Relaxed structures: MnAuAg

Films of MnAuAg with (100) faces were cut to different thicknesses. Each has the bulk's composition, and bare surfaces. The in-plane lattice was held at the bulk's, and all atoms relaxed.

The (100) surface of MnAuAg (I4mm), 5.0 Å film, spin-polarized, relaxed in PBEsol:
9
Lattice="8.6643 0 0 0 3.324 0 0 0 16.324" pbc="T T F"
Ag 1.428 1.662 6.495
Au 7.316 1.662 6.531
Mn 4.367 1.662 6.623
Mn 0 0 8.162
Au 2.941 0 8.162
Ag 5.812 0 8.162
Mn 4.367 1.662 9.701
Ag 1.428 1.662 9.829
Au 7.316 1.662 9.793

The (100) surface of MnAuAg (I4mm), 6.6 Å film, spin-polarized, relaxed in PBEsol:
12
Lattice="8.6643 0 0 0 3.324 0 0 0 17.986" pbc="T T F"
Ag 1.379 1.662 6.484
Mn 4.468 1.662 6.605
Au 7.265 1.662 6.556
Au 2.996 0 8.01
Mn 8.62 0 8.137
Ag 5.809 0 8.263
Ag 1.476 1.662 9.723
Mn 4.288 1.662 9.849
Au 7.328 1.662 9.976
Mn 0.135 0 11.381
Au 2.933 0 11.43
Ag 5.711 0 11.502
